Computed properties of Cu3AsSSe3 (Cm)

The starting structure is a calculated one from the Open Quantum Materials Database.

Method
PBEsol: plane-wave DFT (VASP), gave the structure
PET-OMat-S: machine-learned potential, relaxed for itself
MN15-L: meta-GGA DFT (VASP), at the PBEsol geometry

Computing times, on virtual CPUs of a shared Intel Xeon server
Method | k-points | One run
PBEsol (VASP) | 8×8×7 | not given
r2SCAN (GPAW) | 8×8×7 | 3.9 min on 8 CPUs
MN15-L (VASP) | 8×8×7 | not given
HSE06 (VASP) | 4×4×4 | not given
PET-OMat-S | n/a | under 1 s on 1 CPU
One run is the wall time to compute the 8-atom cell from scratch, at fixed geometry with those k-points, plus any analysis of its bands, orbitals and charges, which differs between methods.

The formation energy's elemental references include the S8 molecule. MN15-L is a nonseparable meta-GGA of the Minnesota family, fitted mostly to molecules. The density of states is a broadened average over interpolated bands, and can be 20% or more from the value at the Fermi level itself.

Structure
Monoclinic, Cm (No. 8), with a = 7.700 Å, b = 7.751 Å, c = 6.629 Å, β = 125.1°
S 2a (0.357, 0, 0.247)
Cu 2a (0.001, 0, 0.003), 4b (0.479, 0.237, 0.478)
As 2a (0.478, 0, 0.993)
Se 2a (0.869, 0, 0.254), 4b (0.355, 0.258, 0.731)

Properties
Formation energy (eV/atom): PBEsol gives −0.157, PET-OMat-S gives −0.167
Volume per atom (Å³): PBEsol gives 20.22, PET-OMat-S gives 21.16
Bulk modulus (GPa): PET-OMat-S gives 66
Density of states at E_F (states/eV per atom): PBEsol gives 0.31, MN15-L gives 0.16

It has no band gap in PBEsol, and the states at the Fermi level are mainly Cu d and Se p.

Stability
At 0 K, PET-OMat-S finds no imaginary vibration in a supercell of 64 atoms.